Crystal record: Zn2SnSiBi4 (I-4)

This crystal was modelled from Zn2SnSiAs4 (I-4) by replacing As by Bi.

Method
r2SCAN: meta-GGA DFT (VASP), gave the structure
PBEsol: plane-wave DFT (VASP), relaxed for itself
PET-OMAD-S: machine-learned potential, relaxed for itself
optPBE-vdW: plane-wave DFT (VASP), relaxed for itself

Computing times, on virtual CPUs of a shared Intel Xeon server
Method | k-points | One run
r2SCAN (VASP) | 9×9×9 | not given
r2SCAN (GPAW) | 9×9×9 | 21 min on 8 CPUs
PBEsol (VASP) | 9×9×9 | not given
optPBE-vdW (VASP) | 9×9×9 | not given
revTPSS (VASP) | 9×9×9 | not given
HSE06 (VASP) | 8×8×8 | not given
PET-OMAD-S | n/a | under 1 s on 1 CPU
One run is the wall time to compute the 8-atom cell from scratch, at fixed geometry with those k-points, plus any analysis of its bands, orbitals and charges, which differs between methods. HSE06 (VASP) takes its exact exchange from every second k-point along each axis.

optPBE-vdW is a nonlocal van der Waals functional whose exchange was fitted to molecular dimers. The density of states is a broadened average over interpolated bands, and can be 20% or more from the value at the Fermi level itself.

Structure
The crystal is tetragonal (I-4). Its primitive cell in JSON:
{"lattice_angstrom": [[-3.196, 3.196, 6.3856], [3.196, -3.196, 6.3856], [3.196, 3.196, -6.3856]], "species": ["Si", "Zn", "Zn", "Bi", "Bi", "Bi", "Bi", "Sn"], "fractional": [[0.75, 0.25, 0.5], [0.0, 0.0, 0.0], [0.25, 0.75, 0.5], [0.6354, 0.1066, 0.0046], [0.8934, 0.898, 0.5288], [0.102, 0.6309, 0.9954], [0.3691, 0.3646, 0.4712], [0.5, 0.5, 0.0]]}

Properties
Property | Method and value
Formation energy (eV/atom) | r2SCAN gives 0.128, PBEsol gives 0.182, PET-OMAD-S gives 0.175, optPBE-vdW gives 0.140
Volume per atom (Å³) | r2SCAN gives 32.61, PBEsol gives 32.13, PET-OMAD-S gives 31.99, optPBE-vdW gives 34.34
Bulk modulus (GPa) | PET-OMAD-S gives 43
Density of states at E_F (states/eV per atom) | r2SCAN gives 0.04, PBEsol gives 0.08, optPBE-vdW gives 0.10

It has no band gap in r2SCAN. It has none in HSE06 either.

Stability
At 0 K, PET-OMAD-S finds no imaginary vibration in a supercell of 64 atoms. In r2SCAN it is unstable against its elements.